Crystal record: Ge2Si7C3 (Cm)

The starting structure is that of Si (P6_3/mmc), with 1/6 of the Si replaced by Ge and 1/4 of the Si replaced by C in one ordered arrangement.

Method
The geometry is from r2SCAN (VASP, 520 eV cutoff) under symmetry constraints. Values from PBEsol (GPAW) and the machine-learned potential PET-MAD-S 1.6 follow a separate relaxation.

Computing times, on virtual CPUs of a shared Intel Xeon server
Method | k-points | One run
r2SCAN (VASP) | 10×10×4 | not given
r2SCAN (GPAW) | 10×10×4 | 8 min on 8 CPUs
PBEsol (GPAW) | 10×10×4 | 3.5 min on 6 CPUs
r2SCAN+rVV10 (VASP) | 10×10×4 | not given
PET-MAD-S 1.6 | n/a | under 1 s on 1 CPU
One run is the wall time to compute the 12-atom cell from scratch, at fixed geometry with those k-points, plus any analysis of its bands, orbitals and charges, which differs between methods.

The formation energy's elemental references include diamond-cubic C. The density of states is a broadened average over interpolated bands, and can be 20% or more from the value at the Fermi level itself.

Structure
The crystal is monoclinic (Cm). Its primitive cell in extended XYZ format, in Å:
12
Lattice="0 -3.4472 0 -6.602 1.7236 -0.0704 2.2483 0 -7.9251" pbc="T T T"
C -1.509 0 -1.521
C -1.063 -1.724 -7.339
C -2.683 -1.724 -4.315
Si -3.171 0 -0.457
Si -2.739 -1.724 -6.286
Si -4.85 0 -2.069
Si -4.375 -1.724 -3.469
Si -0.482 -1.724 -1.216
Si -4.095 0 -6.991
Si 0.356 -1.724 -6.102
Ge 0.295 0 -4.637
Ge -1.806 0 -3.57

Stability
At 0 K, PET-MAD-S 1.6 finds no imaginary vibration in a supercell of 24 atoms. In r2SCAN it is unstable against its elements.

Properties
Method | Formation energy (eV/atom) | Volume per atom (Å³) | Bulk modulus (GPa) | Density of states within 0.4 eV of E_F (states/eV per atom)
r2SCAN | 0.250 | 15.08 | n/a | 0.10
PBEsol | 0.260 | 15.01 | n/a | 0.14
PET-MAD-S 1.6 | 0.264 | 15.00 | 120 | n/a

It has no band gap in r2SCAN.